Relaxed structures: Pb2Sn2Se2STe

Biaxial strain was applied to Pb2Sn2Se2STe in the (001) plane. Positive strain is tensile. Indices refer to the conventional cell of the ordered crystal (Cm). The atoms and the rest of the lattice relaxed, so that the only stress is the imposed one.

Pb2Sn2Se2STe (Cm), +1% biaxial strain in the (001) plane, relaxed in HSE06 (doubtful: the cells may differ in a second way, such as a distortion that only some of them made, so their differences needn't come from the stated change):
{"group": "Cm", "cell": {"a": 14.579, "b": 4.367, "c": 7.44, "beta": 98.83}, "sites": [["Pb", "2a", 0.2557, 0.5, 0.2732], ["Pb", "2a", 0.4997, 0.5, 0.0052], ["S", "2a", 0.3727, 0.5, 0.6263], ["Se", "2a", 0.1113, 0, 0.3742], ["Se", "2a", 0.3608, 0, 0.1134], ["Sn", "2a", 0.0025, 0.5, 0.4982], ["Sn", "2a", 0.2716, 0, 0.7469], ["Te", "2a", 0.1256, 0.5, 0.8625]]}

Pb2Sn2Se2STe (Cm), +1% biaxial strain in the (001) plane, relaxed in PBEsol:
{"group": "Cm", "cell": {"a": 14.348, "b": 4.327, "c": 7.326, "beta": 99.18}, "sites": [["Pb", "2a", 0.2497, 0.5, 0.2718], ["Pb", "2a", 0.4964, 0.5, 0.0042], ["S", "2a", 0.3804, 0.5, 0.6248], ["Se", "2a", 0.1157, 0, 0.3804], ["Se", "2a", 0.3655, 0, 0.1183], ["Sn", "2a", 0.2673, 0, 0.7414], ["Sn", "2a", 0.494, 0, 0.4961], ["Te", "2a", 0.131, 0.5, 0.863]]}

Pb2Sn2Se2STe (Cm), +1% biaxial strain in the (001) plane, relaxed in r2SCAN (doubtful: the cells may differ in a second way, such as a distortion that only some of them made, so their differences needn't come from the stated change):
{"group": "Cm", "cell": {"a": 14.609, "b": 4.373, "c": 7.448, "beta": 98.68}, "sites": [["Pb", "2a", 0.2563, 0.5, 0.2738], ["Pb", "2a", 0.4997, 0.5, 0.0051], ["S", "2a", 0.3723, 0.5, 0.6272], ["Se", "2a", 0.1106, 0, 0.3737], ["Se", "2a", 0.3601, 0, 0.1127], ["Sn", "2a", 0.0035, 0.5, 0.4983], ["Sn", "2a", 0.2722, 0, 0.747], ["Te", "2a", 0.1253, 0.5, 0.8623]]}

Pb2Sn2Se2STe (Cm), +2% biaxial strain in the (001) plane, relaxed in HSE06 (doubtful: the cells may differ in a second way, such as a distortion that only some of them made, so their differences needn't come from the stated change):
{"group": "Cm", "cell": {"a": 14.724, "b": 4.41, "c": 7.389, "beta": 98.44}, "sites": [["Pb", "2a", 0.0004, 0, 0.0033], ["Pb", "2a", 0.2573, 0.5, 0.2728], ["S", "2a", 0.3704, 0.5, 0.6284], ["Se", "2a", 0.1099, 0, 0.374], ["Se", "2a", 0.3598, 0, 0.1143], ["Sn", "2a", 0.0051, 0.5, 0.4966], ["Sn", "2a", 0.2728, 0, 0.7471], ["Te", "2a", 0.1243, 0.5, 0.8635]]}

Pb2Sn2Se2STe (Cm), +2% biaxial strain in the (001) plane, relaxed in PBEsol:
{"group": "Cm", "cell": {"a": 14.491, "b": 4.37, "c": 7.262, "beta": 98.54}, "sites": [["Pb", "2a", 0.2511, 0.5, 0.2722], ["Pb", "2a", 0.498, 0.5, 0.0036], ["S", "2a", 0.378, 0.5, 0.6258], ["Se", "2a", 0.1135, 0, 0.3791], ["Se", "2a", 0.3637, 0, 0.1181], ["Sn", "2a", 0.2696, 0, 0.7428], ["Sn", "2a", 0.4965, 0, 0.4954], ["Te", "2a", 0.1295, 0.5, 0.863]]}

Pb2Sn2Se2STe (Cm), +2% biaxial strain in the (001) plane, relaxed in r2SCAN (doubtful: the cells may differ in a second way, such as a distortion that only some of them made, so their differences needn't come from the stated change):
{"group": "Cm", "cell": {"a": 14.755, "b": 4.416, "c": 7.394, "beta": 98.28}, "sites": [["Pb", "2a", 0.0003, 0, 0.0031], ["Pb", "2a", 0.2578, 0.5, 0.2732], ["S", "2a", 0.3702, 0.5, 0.6292], ["Se", "2a", 0.1093, 0, 0.3732], ["Se", "2a", 0.3591, 0, 0.1136], ["Sn", "2a", 0.006, 0.5, 0.4969], ["Sn", "2a", 0.2733, 0, 0.7472], ["Te", "2a", 0.124, 0.5, 0.8635]]}

Pb2Sn2Se2STe (Cm), +3% biaxial strain in the (001) plane, relaxed in HSE06 (doubtful: the cells may differ in a second way, such as a distortion that only some of them made, so their differences needn't come from the stated change):
{"group": "Cm", "cell": {"a": 14.87, "b": 4.453, "c": 7.339, "beta": 98.02}, "sites": [["Pb", "2a", 0.0011, 0, 0.0023], ["Pb", "2a", 0.2588, 0.5, 0.2731], ["S", "2a", 0.3684, 0.5, 0.6294], ["Se", "2a", 0.1089, 0, 0.3732], ["Se", "2a", 0.3589, 0, 0.1146], ["Sn", "2a", 0.0072, 0.5, 0.4956], ["Sn", "2a", 0.2737, 0, 0.7476], ["Te", "2a", 0.123, 0.5, 0.8641]]}

Pb2Sn2Se2STe (Cm), +3% biaxial strain in the (001) plane, relaxed in PBEsol:
{"group": "Cm", "cell": {"a": 14.635, "b": 4.412, "c": 7.201, "beta": 97.93}, "sites": [["Pb", "2a", 0.2528, 0.5, 0.2725], ["Pb", "2a", 0.4994, 0.5, 0.0027], ["S", "2a", 0.3756, 0.5, 0.6269], ["Se", "2a", 0.1116, 0, 0.3779], ["Se", "2a", 0.362, 0, 0.1183], ["Sn", "2a", 0.2716, 0, 0.7437], ["Sn", "2a", 0.4991, 0, 0.4947], ["Te", "2a", 0.128, 0.5, 0.8632]]}

Pb2Sn2Se2STe (Cm), +3% biaxial strain in the (001) plane, relaxed in r2SCAN (doubtful: the cells may differ in a second way, such as a distortion that only some of them made, so their differences needn't come from the stated change):
{"group": "Cm", "cell": {"a": 14.902, "b": 4.459, "c": 7.339, "beta": 97.82}, "sites": [["Pb", "2a", 0.0009, 0, 0.002], ["Pb", "2a", 0.259, 0.5, 0.2735], ["S", "2a", 0.3684, 0.5, 0.6303], ["Se", "2a", 0.1083, 0, 0.3725], ["Se", "2a", 0.3582, 0, 0.1141], ["Sn", "2a", 0.008, 0.5, 0.4959], ["Sn", "2a", 0.2742, 0, 0.7475], ["Te", "2a", 0.123, 0.5, 0.8642]]}

Pb2Sn2Se2STe (Cm), +3% biaxial strain in the (001) plane, other dimensions held, relaxed in HSE06 (doubtful: the cells may differ in a second way, such as a distortion that only some of them made, so their differences needn't come from the stated change):
{"group": "Cm", "cell": {"a": 14.87, "b": 4.453, "c": 7.62, "beta": 100.99}, "sites": [["Pb", "2a", 0.2458, 0.5, 0.2732], ["Pb", "2a", 0.4818, 0.5, 0.9934], ["S", "2a", 0.3946, 0.5, 0.6175], ["Se", "2a", 0.1336, 0, 0.3833], ["Se", "2a", 0.381, 0, 0.1315], ["Sn", "2a", 0.2432, 0, 0.7319], ["Sn", "2a", 0.4831, 0, 0.4979], ["Te", "2a", 0.1369, 0.5, 0.8714]]}

Pb2Sn2Se2STe (Cm), +3% biaxial strain in the (001) plane, other dimensions held, relaxed in PBEsol:
{"group": "Cm", "cell": {"a": 14.632, "b": 4.412, "c": 7.405, "beta": 100.08}, "sites": [["Pb", "2a", 0.2446, 0.5, 0.2743], ["Pb", "2a", 0.4878, 0.5, 0.0014], ["S", "2a", 0.3909, 0.5, 0.6197], ["Se", "2a", 0.1259, 0, 0.3798], ["Se", "2a", 0.3745, 0, 0.1216], ["Sn", "2a", 0.2544, 0, 0.7391], ["Sn", "2a", 0.4857, 0, 0.498], ["Te", "2a", 0.1363, 0.5, 0.866]]}

Pb2Sn2Se2STe (Cm), +3% biaxial strain in the (001) plane, other dimensions held, relaxed in r2SCAN (doubtful: the cells may differ in a second way, such as a distortion that only some of them made, so their differences needn't come from the stated change):
{"group": "Cm", "cell": {"a": 14.901, "b": 4.459, "c": 7.653, "beta": 101.21}, "sites": [["Pb", "2a", 0.246, 0.5, 0.2747], ["Pb", "2a", 0.4815, 0.5, 0.996], ["S", "2a", 0.3953, 0.5, 0.6156], ["Se", "2a", 0.1341, 0, 0.3816], ["Se", "2a", 0.3813, 0, 0.1309], ["Sn", "2a", 0.2423, 0, 0.7322], ["Sn", "2a", 0.4825, 0, 0.4987], ["Te", "2a", 0.137, 0.5, 0.8703]]}
